Relaxed structures: ZrS3

In strained ZrS3, one S atom in 24 (site 3 of 3) was replaced by N or Br. All runs used one cell of 32 atoms, in which the atoms and the lattice normal to the strained plane relaxed.

ZrS3 (P21/m), under +2% of biaxial strain in the (001) plane, relaxed in rVV10:
{"group": "P2_1/m", "cell": {"a": 5.29, "b": 3.746, "c": 8.937, "beta": 96.96}, "sites": [["S", "2e", 0.1238, 0.25, 0.8342], ["S", "2e", 0.2381, 0.25, 0.445], ["S", "2e", 0.4807, 0.75, 0.1712], ["Zr", "2e", 0.2816, 0.75, 0.6553]]}

N substituting for S (site 3 of 3) in ZrS3 (P21/m), under +2% of biaxial strain in the (001) plane, 1 in 24, spin-polarized, relaxed in rVV10:
32
Lattice="-5.29 7.4927 -0.0008 -5.29 -7.4927 -0.0008 4.1896 0 8.8209" pbc="T T T"
S -6.125 -4.677 1.443
S -0.835 -0.942 1.443
S -2.925 -4.675 1.516
S -8.215 -0.944 1.515
S -6.117 -0.931 1.468
S -2.933 -0.937 1.512
S -6.117 2.804 1.468
S -2.933 2.81 1.512
Zr -1.849 0.937 3.032
Zr -7.14 -2.809 3.053
Zr -1.85 -2.81 3.054
Zr -7.162 0.937 3.055
S -4.494 -2.803 3.93
S -4.511 0.937 3.934
S 0.757 0.937 3.875
S -4.494 4.676 3.93
S -1.864 -4.685 4.921
S -7.153 -0.934 4.92
S -1.85 -0.923 4.925
S -1.85 2.796 4.925
Zr -4.511 -0.932 5.798
Zr 0.776 -0.94 5.814
Zr -4.511 2.805 5.798
Zr 0.776 2.813 5.814
N 1.398 0.937 6.746
S -3.443 -2.83 7.34
S -3.463 0.937 7.345
S -3.443 4.704 7.34
S -0.25 -2.828 7.389
S -5.567 0.937 7.361
S -0.25 4.701 7.389
S -0.097 0.937 7.546

Br substituting for S (site 3 of 3) in ZrS3 (P21/m), under +2% of biaxial strain in the (001) plane, 1 in 24, spin-polarized, relaxed in rVV10:
32
Lattice="-5.2901 7.4927 -0.0046 -5.2901 -7.4927 -0.0046 4.1954 0 8.917" pbc="T T T"
S -6.136 -4.68 1.49
S -2.941 -4.693 1.524
S -8.231 -0.927 1.519
S -6.131 -0.93 1.475
S -2.946 -0.939 1.541
S -0.846 -0.939 1.495
S -6.131 2.803 1.475
S -2.946 2.812 1.541
Zr -1.879 -2.826 3.067
Zr -7.161 0.937 3.069
Zr -1.875 0.937 3.078
Zr -1.879 4.699 3.067
S -4.536 -2.82 3.981
S -4.518 0.937 3.966
S 0.785 0.937 3.984
S -4.536 4.694 3.981
S -1.874 -4.68 4.94
S -1.879 -0.958 4.923
S -7.164 -0.94 4.936
S -1.879 2.832 4.923
Zr -4.498 -0.92 5.85
Zr 0.737 -0.937 5.855
Zr -4.498 2.793 5.85
Zr 0.737 2.81 5.855
S -3.31 0.937 7.328
S -0.524 0.937 7.253
S -3.468 -2.833 7.392
S -0.273 -2.828 7.423
S -5.508 0.937 7.434
S -3.468 4.706 7.392
S -0.273 4.702 7.423
Br 2.184 0.937 7.5
